Relaxed structures: KYHf2Se6

In KYHf2Se6, every Y atom was replaced by Sc, In or Lu. Each began in the structure of KYHf2Se6, and the atoms and the lattice relaxed within its symmetry.

KScHf2Se6 (Amm2), held on the lattice of KYHf2Se6, relaxed in PBEsol (VASP):
{"group": "Amm2", "cell": {"a": 10.268, "b": 7.212, "c": 7.497}, "sites": [["Hf", "4c", 0.2479, 0, 0.5185], ["K", "2a", 0, 0, 0.9878], ["Sc", "2b", 0.5, 0, 0.8403], ["Se", "2a", 0, 0, 0.4961], ["Se", "2b", 0.5, 0, 0.5045], ["Se", "8f", 0.281, 0.2267, 0.798]]}
